Computed properties of ScB4N5 (Imm2)

ScB4N5 was derived from InB4N5 (Imm2; itself made from BN by substitution) by replacing In by Sc.

How was it computed?
The geometry is from r2SCAN (VASP, 520 eV cutoff) under symmetry constraints. Single-point runs followed with the hybrid HSE06 (VASP). Values from PBEsol (VASP) follow a separate relaxation.

Computing times, on virtual CPUs of a shared Intel Xeon server
Method | k-points | One run
r2SCAN (VASP) | 9×9×9 | 4.1 min on 1 CPU
PBEsol (VASP) | 9×9×9 | 1.7 min on 1 CPU
MS2 (VASP) | 9×9×9 | 5 min on 1 CPU
mTASK (VASP) | 9×9×9 | 20 min on 1 CPU
HSE06 (VASP) | 5×5×5 | 6.5 min on 16 CPUs
HSE12s (VASP) | 5×5×5 | 7.2 min on 16 CPUs
RPA@r2SCAN (VASP) | n/a | 93 min on 16 CPUs
One run is the wall time to compute the 10-atom cell from scratch, at fixed geometry with those k-points, plus any analysis of its bands, orbitals and charges, which differs between methods. The RPA's time for a cell covers about twenty starts of its program, on the primitive cell and several k-meshes, which count as one run.

A machine-learned potential finds that this structure, once disturbed, distorts and gains at least 61 meV per atom. Optical values are for the mean permittivity over polarisations, from direct transitions, broadened by 0.1 eV or more, and lack excitons, local fields and phonons. They have a k-mesh of their own, which can leave them a few per cent off. The onset of absorption is not the band gap. In tests on known crystals, it was typically 23% too low in PBEsol and 8% too low in r2SCAN.

Where are the atoms?
The crystal is orthorhombic (Imm2). Its primitive cell in fractional coordinates:
a, b, c = 2.673, 3.651, 7.735 Å; α, β, γ = 76.35°, 99.95°, 90°
B 0.3782 0.6109 0.7564
B 0.7924 0.2194 0.5848
B 0.2076 0.8041 0.4152
B 0.6218 0.3673 0.2436
N 0.5 0.6195 0
N 0.8715 0.4022 0.743
N 0.2968 0.9707 0.5937
N 0.7032 0.5644 0.4063
N 0.1285 0.1452 0.257
Sc 0 0.0463 0

What does the calculation predict?
Method | Band gap (eV) | Formation energy (eV/atom) | Volume per atom (Å³) | Onset of strong absorption (10 per μm), in eV
r2SCAN | 0.35 | −1.093 | 7.22 | n/a
HSE06 | 1.17 | n/a | n/a | n/a
PBEsol | 0.10 | −1.107 | 7.12 | 3.53

In r2SCAN the gap is direct; the valence edge is mainly N p; the conduction edge is mainly Sc d. mTASK in the program VASP disagrees on the onset of strong absorption (10 per μm), giving 4.84 eV. The tight-binding model GFN1-xTB disagrees on the volume per atom, giving 6.61 Å³.

What is known of its stability?
At 0 K, PBEsol finds it unstable, with imaginary vibration at the zone centre (down to 103i cm⁻¹). The RPA's numerical error is about 5 meV per atom in a crystal with a clear gap and 15 in one without, or at times three times that, so it doesn't resolve smaller differences. In RPA@r2SCAN (VASP), at the r2SCAN geometry, this crystal's formation energy from the elements is −1.003 eV/atom.